Relaxed structures: CaZn4Al2

In CaZn4Al2, one Al atom in 8 was replaced by Ga, Cd or Tl. All runs used one cell of 28 atoms, in which the atoms and the lattice relaxed.

CaZn4Al2 (I4/mmm), relaxed in HISS:
{"group": "I4/mmm", "cell": {"a": 6.871, "c": 5.209}, "sites": [["Al", "4d", 0, 0.5, 0.25], ["Ca", "2a", 0, 0, 0], ["Zn", "8h", 0.1923, 0.1923, 0.5]]}

CaZn4Al2 (I4/mmm), relaxed in HSE06:
{"group": "I4/mmm", "cell": {"a": 6.951, "c": 5.175}, "sites": [["Al", "4d", 0, 0.5, 0.25], ["Ca", "2a", 0, 0, 0], ["Zn", "8h", 0.192, 0.192, 0.5]]}

Ga substituting for Al in CaZn4Al2 (I4/mmm), 1 in 8, relaxed in r2SCAN:
{"group": "I-42m", "cell": {"a": 9.629, "c": 10.311}, "sites": [["Al", "2a", 0, 0, 0], ["Al", "4c", 0, 0.5, 0], ["Al", "4d", 0, 0.5, 0.25], ["Al", "4e", 0, 0, 0.2527], ["Ca", "8i", 0.2494, 0.2494, 0.6239], ["Ga", "2b", 0, 0, 0.5], ["Zn", "16j", 0.0569, 0.2485, 0.8741], ["Zn", "16j", 0.0598, 0.2527, 0.3735]]}

Ga substituting for Al in CaZn4Al2 (I4/mmm), 1 in 8, relaxed in PBEsol:
{"group": "I-42m", "cell": {"a": 9.596, "c": 10.269}, "sites": [["Al", "2a", 0, 0, 0], ["Al", "4c", 0, 0.5, 0], ["Al", "4d", 0, 0.5, 0.25], ["Al", "4e", 0, 0, 0.2525], ["Ca", "8i", 0.2493, 0.2493, 0.6241], ["Ga", "2b", 0, 0, 0.5], ["Zn", "16j", 0.057, 0.2486, 0.8743], ["Zn", "16j", 0.0598, 0.2524, 0.3736]]}

Ga substituting for Al in CaZn4Al2 (I4/mmm), 1 in 8, relaxed in HISS:
{"group": "I-42m", "cell": {"a": 9.836, "c": 10.242}, "sites": [["Al", "2a", 0, 0, 0], ["Al", "4c", 0, 0.5, 0], ["Al", "4d", 0, 0.5, 0.25], ["Al", "4e", 0, 0, 0.2528], ["Ca", "8i", 0.249, 0.249, 0.6242], ["Ga", "2b", 0, 0, 0.5], ["Zn", "16j", 0.0564, 0.248, 0.8742], ["Zn", "16j", 0.0598, 0.253, 0.3736]]}

Ga substituting for Al in CaZn4Al2 (I4/mmm), 1 in 8, relaxed in HSE06:
{"group": "I-42m", "cell": {"a": 9.892, "c": 10.269}, "sites": [["Al", "2a", 0, 0, 0], ["Al", "4c", 0, 0.5, 0], ["Al", "4d", 0, 0.5, 0.25], ["Al", "4e", 0, 0, 0.2525], ["Ca", "8i", 0.2489, 0.2489, 0.6243], ["Ga", "2b", 0, 0, 0.5], ["Zn", "16j", 0.0566, 0.2481, 0.8744], ["Zn", "16j", 0.06, 0.2531, 0.3736]]}

Cd substituting for Al in CaZn4Al2 (I4/mmm), 1 in 8, relaxed in r2SCAN:
{"group": "I-42m", "cell": {"a": 9.627, "c": 10.406}, "sites": [["Al", "2a", 0, 0, 0], ["Al", "4c", 0, 0.5, 0], ["Al", "4d", 0, 0.5, 0.25], ["Al", "4e", 0, 0, 0.2468], ["Ca", "8i", 0.2453, 0.2453, 0.6206], ["Cd", "2b", 0, 0, 0.5], ["Zn", "16j", 0.0551, 0.2483, 0.8759], ["Zn", "16j", 0.0626, 0.255, 0.3671]]}

Cd substituting for Al in CaZn4Al2 (I4/mmm), 1 in 8, relaxed in PBEsol:
{"group": "I-42m", "cell": {"a": 9.594, "c": 10.351}, "sites": [["Al", "2a", 0, 0, 0], ["Al", "4c", 0, 0.5, 0], ["Al", "4d", 0, 0.5, 0.25], ["Al", "4e", 0, 0, 0.2472], ["Ca", "8i", 0.2451, 0.2451, 0.6208], ["Cd", "2b", 0, 0, 0.5], ["Zn", "16j", 0.055, 0.2482, 0.8762], ["Zn", "16j", 0.0626, 0.2548, 0.3673]]}

Cd substituting for Al in CaZn4Al2 (I4/mmm), 1 in 8, relaxed in HISS:
{"group": "I-42m", "cell": {"a": 9.79, "c": 10.399}, "sites": [["Al", "2a", 0, 0, 0], ["Al", "4c", 0, 0.5, 0], ["Al", "4d", 0, 0.5, 0.25], ["Al", "4e", 0, 0, 0.2462], ["Ca", "8i", 0.2455, 0.2455, 0.6222], ["Cd", "2b", 0, 0, 0.5], ["Zn", "16j", 0.0549, 0.2485, 0.8762], ["Zn", "16j", 0.0618, 0.2551, 0.3688]]}

Cd substituting for Al in CaZn4Al2 (I4/mmm), 1 in 8, relaxed in HSE06:
{"group": "I-42m", "cell": {"a": 9.856, "c": 10.403}, "sites": [["Al", "2a", 0, 0, 0], ["Al", "4c", 0, 0.5, 0], ["Al", "4d", 0, 0.5, 0.25], ["Al", "4e", 0, 0, 0.2462], ["Ca", "8i", 0.2454, 0.2454, 0.6224], ["Cd", "2b", 0, 0, 0.5], ["Zn", "16j", 0.055, 0.2485, 0.8764], ["Zn", "16j", 0.0621, 0.2551, 0.3688]]}

Tl substituting for Al in CaZn4Al2 (I4/mmm), 1 in 8, relaxed in r2SCAN:
{"group": "I-42m", "cell": {"a": 9.628, "c": 10.654}, "sites": [["Al", "2a", 0, 0, 0], ["Al", "4c", 0, 0.5, 0], ["Al", "4d", 0, 0.5, 0.25], ["Al", "4e", 0, 0, 0.2435], ["Ca", "8i", 0.2363, 0.2363, 0.6077], ["Tl", "2b", 0, 0, 0.5], ["Zn", "16j", 0.0516, 0.2464, 0.8781], ["Zn", "16j", 0.0705, 0.2585, 0.3471]]}

Tl substituting for Al in CaZn4Al2 (I4/mmm), 1 in 8, relaxed in PBEsol:
{"group": "I-42m", "cell": {"a": 9.599, "c": 10.585}, "sites": [["Al", "2a", 0, 0, 0], ["Al", "4c", 0, 0.5, 0], ["Al", "4d", 0, 0.5, 0.25], ["Al", "4e", 0, 0, 0.2438], ["Ca", "8i", 0.2374, 0.2374, 0.6093], ["Tl", "2b", 0, 0, 0.5], ["Zn", "16j", 0.0519, 0.2464, 0.8781], ["Zn", "16j", 0.0696, 0.2584, 0.3495]]}

Tl substituting for Al in CaZn4Al2 (I4/mmm), 1 in 8, relaxed in HISS:
{"group": "I-42m", "cell": {"a": 9.797, "c": 10.585}, "sites": [["Al", "2a", 0, 0, 0], ["Al", "4c", 0, 0.5, 0], ["Al", "4d", 0, 0.5, 0.25], ["Al", "4e", 0, 0, 0.244], ["Ca", "8i", 0.2394, 0.2394, 0.6143], ["Tl", "2b", 0, 0, 0.5], ["Zn", "16j", 0.0515, 0.2458, 0.8772], ["Zn", "16j", 0.0683, 0.2591, 0.3556]]}

Tl substituting for Al in CaZn4Al2 (I4/mmm), 1 in 8, relaxed in HSE06:
{"group": "I-42m", "cell": {"a": 9.851, "c": 10.611}, "sites": [["Al", "2a", 0, 0, 0], ["Al", "4c", 0, 0.5, 0], ["Al", "4d", 0, 0.5, 0.25], ["Al", "4e", 0, 0, 0.2438], ["Ca", "8i", 0.239, 0.239, 0.6144], ["Tl", "2b", 0, 0, 0.5], ["Zn", "16j", 0.0514, 0.2457, 0.8774], ["Zn", "16j", 0.0686, 0.2593, 0.3556]]}
